Computed properties of ErPt2Zn3 (P6/mmm)

ErPt2Zn3 was built from CePd2Zn3 (P6/mmm) by replacing Pd by Pt, then replacing Ce by Er.

How was it computed?
VASP relaxed the cell in PBEsol, with PBE PAW potentials (Zn, Er, Pt), a 500 eV cutoff, Gaussian smearing of 0.1 eV. That geometry also served for PBEsol+SOC (VASP). A copy was also relaxed with the machine-learned potential PET-OMat-S.

Computing times, on virtual CPUs of a shared Intel Xeon server
Method | k-points | One run
PBEsol (VASP) | 8×8×8 | 13 min on 2 CPUs
PBEsol+SOC (VASP) | 8×8×8 | 31 min on 6 CPUs
PET-OMat-S | n/a | under 1 s on 1 CPU
One run is the wall time to compute the 6-atom cell from scratch, at fixed geometry with those k-points, plus any analysis of its bands, orbitals and charges, which differs between methods.

PBEsol: Without U the 4f levels lie too near the Fermi level. PBEsol+SOC: Without U the 4f levels lie too near the Fermi level; the spins' axis needn't be the easy one; such a functional's orbital moments tend to be too small, by 30 to 50% in metallic Fe and Co and several times over in CoO; the orbital moments and any gap depend on which of an open shell's states the run finds, which needn't be the lowest. The spins were started parallel, and another order may lie lower. A review of the runs doubts the formation energy from PBEsol (VASP), as the run may have ended in a false, metastable or unconverged electronic or spin state.

Where are the atoms?
The crystal is hexagonal (P6/mmm). Its primitive cell in POSCAR format:
ErPt2Zn3
1.0
-2.6312 -4.5574 0
5.2625 0 0
0 0 4.2059
Zn Pt Er
3 2 1
Direct
0.5 0 0.5
0.5 0.5 0.5
0 0.5 0.5
0.3333 0.6667 0
0.6667 0.3333 0
0 0 0

What does the calculation predict?
Property | PBEsol | PBEsol+SOC | PET-OMat-S
Formation energy (eV/atom) | −0.639 | n/a | −0.731
Spin moment per atom (μB) | 0.40 | 0.40 | n/a
Volume per atom (Å³) | 16.81 | n/a | 17.29
Bulk modulus (GPa) | n/a | n/a | 121

It has no band gap in PBEsol, and the states at the Fermi level are mainly Er f.

What is known of its stability?
At 0 K, PET-OMat-S finds no imaginary vibration in a supercell of 48 atoms.